Relaxed structures: WSTe

Films of WSTe were cut with (001) or (110) faces. Each has the bulk's composition, and bare surfaces. Indices refer to the conventional cell of the ordered crystal (F-43m). The in-plane lattice was held at the bulk's, and all atoms relaxed.

WSTe (F-43m), relaxed in r2SCAN+D3(BJ):
{"group": "F-43m", "cell": {"a": 10.208}, "sites": [["S", "16e", 0.1297, 0.1297, 0.8703], ["Te", "16e", 0.1284, 0.1284, 0.3716], ["W", "16e", 0.0975, 0.0975, 0.0975]]}

The (001) surface of WSTe (F-43m), 10.2 Å film, relaxed in r2SCAN+D3(BJ):
24
Lattice="7.2179 0 0 0 7.2179 0 0 0 20.7228" pbc="T T F"
Te 2.117 0 5.957
Te 5.101 0 5.957
S 1.814 3.609 6.457
S 5.404 3.609 6.457
W 3.609 2.155 6.923
W 3.609 5.062 6.923
W 2.231 3.609 8.839
W 4.987 3.609 8.839
Te 0 1.82 9.115
Te 0 5.398 9.115
S 3.609 1.686 9.167
S 3.609 5.532 9.167
S 1.923 0 11.556
S 5.295 0 11.556
Te 1.789 3.609 11.608
Te 5.429 3.609 11.608
W 0 1.378 11.884
W 0 5.84 11.884
W 1.453 0 13.8
W 5.764 0 13.8
S 0 1.795 14.266
S 0 5.423 14.266
Te 3.609 1.492 14.766
Te 3.609 5.726 14.766

The (110) surface of WSTe (F-43m), 9.0 Å film, relaxed in r2SCAN:
30
Lattice="10.2868 0 0 0 7.2738 0 0 0 20.1813" pbc="T T F"
Te 8.897 1.497 6.165
S 4.109 1.916 6.218
S 4.109 5.358 6.218
Te 8.897 5.777 6.165
W 6.261 2.305 6.764
W 6.261 4.969 6.764
W 4.119 3.637 7.793
Te 1.195 3.637 8.186
S 1.326 0 8.252
Te 6.453 0 8.304
W 9.286 0 8.637
S 6.36 3.637 8.601
W 0.879 1.463 10.091
S 8.849 1.817 10.091
Te 3.643 1.939 10.091
Te 3.643 5.335 10.091
S 8.849 5.457 10.091
W 0.879 5.811 10.091
W 9.286 0 11.545
S 6.36 3.637 11.58
S 1.326 0 11.93
Te 6.453 0 11.877
Te 1.195 3.637 11.995
W 4.119 3.637 12.388
W 6.261 2.305 13.418
W 6.261 4.969 13.418
Te 8.897 1.497 14.016
S 4.109 1.916 13.963
S 4.109 5.358 13.963
Te 8.897 5.777 14.016

The (110) surface of WSTe (F-43m), 9.0 Å film, relaxed in PBEsol:
30
Lattice="10.1559 0 0 0 7.1813 0 0 0 20.1813" pbc="T T F"
Te 8.817 1.53 6.242
Te 8.817 5.652 6.242
S 4.074 1.867 6.269
S 4.074 5.314 6.269
W 6.227 2.263 6.822
W 6.227 4.918 6.822
W 4.066 3.591 7.832
S 1.248 0 8.222
Te 1.199 3.591 8.242
Te 6.296 0 8.396
W 9.075 0 8.654
S 6.295 3.591 8.657
W 0.871 1.421 10.091
S 8.72 1.836 10.091
Te 3.612 1.882 10.091
Te 3.612 5.3 10.091
S 8.72 5.345 10.091
W 0.871 5.76 10.091
W 9.075 0 11.528
S 6.295 3.591 11.524
Te 6.296 0 11.786
Te 1.199 3.591 11.939
S 1.248 0 11.959
W 4.066 3.591 12.35
W 6.227 2.263 13.359
W 6.227 4.918 13.359
Te 8.817 1.53 13.94
S 4.074 1.867 13.912
S 4.074 5.314 13.912
Te 8.817 5.652 13.94

The (110) surface of WSTe (F-43m), 9.0 Å film, relaxed in r2SCAN+D3(BJ):
30
Lattice="10.2076 0 0 0 7.2179 0 0 0 20.1813" pbc="T T F"
Te 8.85 1.497 6.179
S 4.06 1.881 6.234
S 4.06 5.337 6.234
Te 8.85 5.721 6.179
W 6.215 2.278 6.766
W 6.215 4.94 6.766
W 4.081 3.609 7.801
Te 1.178 3.609 8.187
S 1.326 0 8.253
Te 6.389 0 8.327
W 9.206 0 8.641
S 6.325 3.609 8.603
W 0.872 1.457 10.091
S 8.767 1.82 10.091
Te 3.63 1.914 10.091
Te 3.63 5.304 10.091
S 8.767 5.398 10.091
W 0.872 5.76 10.091
W 9.206 0 11.54
S 6.325 3.609 11.578
S 1.326 0 11.929
Te 6.389 0 11.854
Te 1.178 3.609 11.995
W 4.081 3.609 12.381
W 6.215 2.278 13.415
W 6.215 4.94 13.415
S 4.06 1.881 13.947
S 4.06 5.337 13.947
Te 8.85 1.497 14.002
Te 8.85 5.721 14.002
